Relaxed structures: InGa2AlO6

One point defect at a time was put into InGa2AlO6: In-on-Ga antisite (6-fold site); Li interstitial. The perfect cell has 30 atoms. Its lattice was held, and the atoms relaxed.

A neutral In-on-Ga antisite (6-fold site) in InGa2AlO6 (Cm), 30-atom cell, relaxed in PBE (VASP):
30
Lattice="-1.3755 3.1392 5.8011 -4.9934 1.5696 -5.8665 -6.3689 -4.7087 -0.0654" pbc="T T T"
O -5.526 -0.014 -4.402
In -9.841 -1.559 -4.099
O -7.762 -1.473 -3.342
O -9.938 -0.005 -2.519
O -3.674 1.571 -2.494
In -7.887 -3.139 -1.857
Ga -7.878 0.027 -1.892
O -5.872 -0.016 -1.539
O -5.856 3.158 -1.544
Al -4.928 -1.551 -1.264
Al -11.284 -0.013 -1.319
Al -5.017 1.565 -1.285
O -8.288 -1.43 -0.681
O -8.199 1.568 -0.738
O -1.924 -0.137 -0.604
O -4.442 -1.543 0.43
O -10.763 -0.007 0.368
O -4.449 1.554 0.389
Ga -7.856 -1.551 1.102
Ga -7.861 1.581 1.077
Ga -1.493 -0.033 1.185
O -6.935 -3.146 1.299
O -6.944 0.017 1.458
In -4.829 0.009 1.805
In -4.818 3.122 1.773
O -9.124 -1.673 2.482
O -2.741 0.002 2.594
O -4.938 1.574 3.356
Ga -2.878 1.543 3.992
O -7.123 -0.002 4.305

A neutral Li interstitial in InGa2AlO6 (Cm), 30-atom cell, relaxed in PBE (VASP):
31
Lattice="-1.3755 3.1392 5.8011 -4.9934 1.5696 -5.8665 -6.3689 -4.7087 -0.0654" pbc="T T T"
O -5.61 0.001 -4.391
In -9.857 -1.601 -3.996
O -7.771 -1.622 -3.254
O -9.943 -0.025 -2.434
O -3.889 1.571 -2.361
Ga -7.556 -3.154 -1.991
Ga -7.982 -0.053 -1.842
O -6.002 -0.101 -1.5
O -6.002 3.245 -1.513
Al -11.308 -0.038 -1.255
Al -5.368 1.574 -1.303
Al -4.949 -1.542 -1.187
O -8.262 -1.686 -0.72
O -1.905 0.12 -0.657
O -8.156 1.567 -0.734
Li -3.116 1.581 -0.552
O -10.772 -0.028 0.418
O -4.674 1.589 0.373
O -4.412 -1.571 0.487
Ga -7.861 -1.57 1.113
Ga -7.913 1.571 1.099
Ga -1.522 0.006 1.195
O -6.928 -3.137 1.406
O -6.962 0.003 1.456
In -4.86 0.003 1.842
In -4.914 3.167 1.883
O -9.16 -1.541 2.522
O -2.791 0.035 2.6
O -4.965 1.594 3.425
Ga -2.984 1.621 4.013
O -7.114 -0.008 4.321
